Computed properties of Ta16AlGa (C2/m)

Ta16AlGa was modelled from Ta8Al (I4/mmm) by replacing 50% of the Al by Ga in an ordered pattern.

We optimised the atoms and lattice with plane-wave PBEsol in GPAW, keeping the symmetry. For comparison we relaxed it with the machine-learned potential PET-MAD-S 1.6.

Computing times, on virtual CPUs of a shared Intel Xeon server
Method | k-points | One run
PBEsol (GPAW) | 5×5×5 | 5 min on 8 CPUs
r2SCAN (VASP) | 5×5×5 | not given
PET-MAD-S 1.6 | n/a | under 1 s on 1 CPU
One run is the wall time to compute the 18-atom cell from scratch, at fixed geometry with those k-points, plus any analysis of its bands, orbitals and charges, which differs between methods.

The density of states is a broadened average over interpolated bands, and can be 20% or more from the value at the Fermi level itself. The k-mesh alone changes the proportions of a cell here by 3.4%, so axial ratios and single lattice constants are uncertain by about that much.

Formation energy (eV/atom): PBEsol gives −0.035, PET-MAD-S 1.6 gives −0.059
Volume per atom (Å³): PBEsol gives 17.47, PET-MAD-S 1.6 gives 17.74
Bulk modulus (GPa): PET-MAD-S 1.6 gives 152
Density of states within 0.4 eV of E_F (states/eV per atom): PBEsol gives 0.95

It has no band gap in PBEsol, and the states at the Fermi level are mainly Ta d.

At 0 K, PET-MAD-S 1.6 finds no imaginary vibration in a supercell of 36 atoms.

The crystal is monoclinic (C2/m). Its primitive cell in extended XYZ format, in Å:
18
Lattice="0 -0.0009 6.7232 -4.7491 -4.9248 -1.6801 4.7491 -4.9248 -1.6801" pbc="T T T"
Ga 0 0 0
Al 0 0 3.362
Ta -1.565 -1.643 5.048
Ta -1.562 -1.645 1.675
Ta 1.565 -8.208 -1.685
Ta 1.562 -8.205 1.688
Ta 1.565 -1.643 5.048
Ta 1.562 -1.645 1.675
Ta -1.562 -8.205 1.688
Ta -1.565 -8.208 -1.685
Ta -1.63 -4.925 -1.68
Ta -1.642 -4.925 1.681
Ta 1.63 -4.925 -1.68
Ta 1.642 -4.925 1.681
Ta 0 -6.56 0.001
Ta 0 -6.537 3.361
Ta 0 -3.313 0.001
Ta 0 -3.291 3.362